Relaxed structures: GeBi2Te4

Biaxial strain was applied to a sheet of GeBi2Te4 in its plane. Positive strain is tensile. Only the atoms relaxed in the strained cells.

A sheet of GeBi2Te4, +1% biaxial strain in its plane, relaxed in PBEsol:
7
Lattice="4.3356 0 0 -2.1678 3.7548 0 0 0 24.1497" pbc="T T F"
Te 0 0 6.664
Bi 0 2.503 8.387
Te 2.168 1.252 10.449
Ge 0 0 12.075
Te 0 2.503 13.7
Bi 2.168 1.252 15.763
Te 0 0 17.486

A sheet of GeBi2Te4, +2% biaxial strain in its plane, relaxed in PBEsol:
7
Lattice="4.3785 0 0 -2.1893 3.7919 0 0 0 24.1497" pbc="T T F"
Te 0 0 6.718
Bi 0 2.528 8.42
Te 2.189 1.264 10.463
Ge 0 0 12.075
Te 0 2.528 13.686
Bi 2.189 1.264 15.73
Te 0 0 17.432

A sheet of GeBi2Te4, +3% biaxial strain in its plane, relaxed in PBEsol:
7
Lattice="4.4215 0 0 -2.2107 3.8291 0 0 0 24.1497" pbc="T T F"
Te 0 0 6.772
Bi 0 2.553 8.454
Te 2.211 1.276 10.478
Ge 0 0 12.075
Te 0 2.553 13.672
Bi 2.211 1.276 15.696
Te 0 0 17.377
